Hexagonal Eu2Zn6Ge3 from first principles

The starting structure is that of Sm2Zn6Ge3 (P-62m), with Sm replaced by Eu.

Method
VASP relaxed the atoms and the lattice in PBE+U, with PBE PAW potentials (Zn, Ge_d, Eu), a 520 eV cutoff, Gaussian smearing of 0.1 eV, U = 6 eV on Eu f and 4×4×6 k-points along the computed cell's own vectors. The spins are collinear and spin–orbit coupling is left out, so no moment has an orbital part. An atom's moment is the part within a sphere round it, so the atoms' moments needn't add up to the cell's. In a test, a search of spin orders like the one below ended with antiparallel spins for three in four known antiferromagnets, and with parallel ones for seven in eight ferromagnets.

Computing times, on virtual CPUs of a shared Intel Xeon server
Method | k-points | Work | Runs | Total CPU time
PBE+U (VASP) | 4×4×6 | 1 cell of 11 atoms, relaxed | 7 | 30 h
A total includes any relaxation, mostly from another method's geometry, and further runs for band edges, spin states, other properties or references, whose cells and meshes can differ.

The PBE+U formation energy is against the pure elements, each relaxed by the same method, and has no fitted corrections. In a test on known compounds, such values lay typically 0.05 eV per atom from measured enthalpies, and over 0.18 in one case of ten. It doesn't show whether the crystal is stable against other compounds.

Results
Net spin moment of the 11-atom cell: PBE+U gives 14.22 μB
Formation energy: PBE+U gives −0.340 eV/atom
Volume: PBE+U gives 20.14 Å³ per atom

In PBE+U the state given has parallel spins, and no gap or one of under 0.1 eV. Its spins started with sizes of 7 μB on Eu. The crystal was first relaxed from a start with parallel spins, and two other patterns of signs were then tried at that geometry. The first state is the one given. The nearest other had antiparallel spins that cancel, and lay within 1 meV per atom of Eu of it, above or below. So small a difference leaves the true order open. The relaxation kept the symmetry of the atoms and their starting spins. Any distortions of under 0.02 Å were then averaged out.

Structure
The crystal is hexagonal, P-62m (No. 189), with a = 7.752 Å, c = 4.257 Å. These and the sites are of the conventional cell, and the computed one has 11 atoms.

Element | Site | Position | Spin moment in PBE+U (μB)
Zn | 3g | 0, 0.7039, 1/2 | 0.00
Zn | 3f | 0, 0.1877, 0 | 0.00
Ge | 3g | 0, 0.3668, 1/2 | −0.02
Eu | 2c | 1/3, 2/3, 0 | 6.73